Relaxed structures: Ir8ZnSn15

A second Zn atom was put on Sn sites at different distances from the first, in Zn-doped IrSn2. All runs used one cell of 24 atoms, in which the atoms and the lattice relaxed.

Ir8ZnSn15 (F-43m), relaxed in r2SCAN:
{"group": "F-43m", "cell": {"a": 12.681}, "sites": [["Ir", "16e", 0.1247, 0.1247, 0.6247], ["Ir", "16e", 0.126, 0.126, 0.126], ["Sn", "4b", 0, 0, 0.5], ["Sn", "4c", 0.25, 0.25, 0.25], ["Sn", "4d", 0.25, 0.25, 0.75], ["Sn", "24f", 0, 0, 0.2444], ["Sn", "24g", 0.0006, 0.25, 0.75], ["Zn", "4a", 0, 0, 0]]}

Ir8ZnSn15 (F-43m), relaxed in PBEsol:
{"group": "F-43m", "cell": {"a": 12.637}, "sites": [["Ir", "16e", 0.1247, 0.1247, 0.6247], ["Ir", "16e", 0.1258, 0.1258, 0.1258], ["Sn", "4b", 0, 0, 0.5], ["Sn", "4c", 0.25, 0.25, 0.25], ["Sn", "4d", 0.25, 0.25, 0.75], ["Sn", "24f", 0, 0, 0.2445], ["Sn", "24g", 0.0005, 0.25, 0.75], ["Zn", "4a", 0, 0, 0]]}

Ir4ZnSn7 (Immm), close pair, relaxed in r2SCAN:
{"group": "Immm", "cell": {"a": 8.883, "b": 8.924, "c": 12.696}, "sites": [["Ir", "4e", 0.2493, 0.5, 0.5], ["Ir", "4f", 0.2498, 0.5, 0], ["Ir", "8l", 0, 0.2527, 0.2464], ["Sn", "4i", 0, 0, 0.1289], ["Sn", "4j", 0, 0.5, 0.1242], ["Sn", "4j", 0, 0.5, 0.3744], ["Sn", "16o", 0.2424, 0.2451, 0.3752], ["Zn", "4i", 0, 0, 0.3807]]}

Ir4ZnSn7 (Immm), close pair, relaxed in PBEsol:
{"group": "Immm", "cell": {"a": 8.854, "b": 8.897, "c": 12.663}, "sites": [["Ir", "4e", 0.2496, 0.5, 0.5], ["Ir", "4f", 0.2486, 0, 0.5], ["Ir", "8l", 0, 0.2519, 0.2464], ["Sn", "4i", 0, 0, 0.1286], ["Sn", "4j", 0, 0.5, 0.1241], ["Sn", "4j", 0, 0.5, 0.3743], ["Sn", "16o", 0.2424, 0.2452, 0.3752], ["Zn", "4i", 0, 0, 0.3793]]}

Ir4ZnSn7 (Amm2), middle pair, relaxed in r2SCAN:
{"group": "Amm2", "cell": {"a": 4.457, "b": 8.931, "c": 12.626}, "sites": [["Ir", "2b", 0.5, 0, 0.4997], ["Ir", "2b", 0.5, 0, 0.9986], ["Ir", "4d", 0, 0.2466, 0.7506], ["Sn", "2a", 0, 0, 0.3683], ["Sn", "2a", 0, 0, 0.6235], ["Sn", "2a", 0, 0, 0.8802], ["Sn", "4e", 0.5, 0.2396, 0.1259], ["Sn", "4e", 0.5, 0.2489, 0.3755], ["Zn", "2a", 0, 0, 0.1258]]}

Ir4ZnSn7 (Amm2), middle pair, relaxed in PBEsol:
{"group": "Amm2", "cell": {"a": 4.445, "b": 8.906, "c": 12.591}, "sites": [["Ir", "2b", 0.5, 0, 0.5], ["Ir", "2b", 0.5, 0, 0.9991], ["Ir", "4d", 0, 0.2472, 0.7502], ["Sn", "2a", 0, 0, 0.3686], ["Sn", "2a", 0, 0, 0.6235], ["Sn", "2a", 0, 0, 0.88], ["Sn", "4e", 0.5, 0.2398, 0.1258], ["Sn", "4e", 0.5, 0.2489, 0.3755], ["Zn", "2a", 0, 0, 0.1258]]}

Ir4ZnSn7 (Fd-3m), far pair, relaxed in r2SCAN:
{"group": "Fd-3m", "origin": 2, "cell": {"a": 12.619}, "sites": [["Ir", "32e", 0.0013, 0.0013, 0.2487], ["Sn", "8a", 0.125, 0.125, 0.125], ["Sn", "48f", 0.1188, 0.375, 0.875], ["Zn", "8b", 0.125, 0.125, 0.625]]}

Ir4ZnSn7 (Fd-3m), far pair, relaxed in PBEsol:
{"group": "Fd-3m", "origin": 2, "cell": {"a": 12.584}, "sites": [["Ir", "32e", 0.001, 0.001, 0.249], ["Sn", "8a", 0.125, 0.125, 0.125], ["Sn", "48f", 0.1189, 0.375, 0.875], ["Zn", "8b", 0.125, 0.125, 0.625]]}
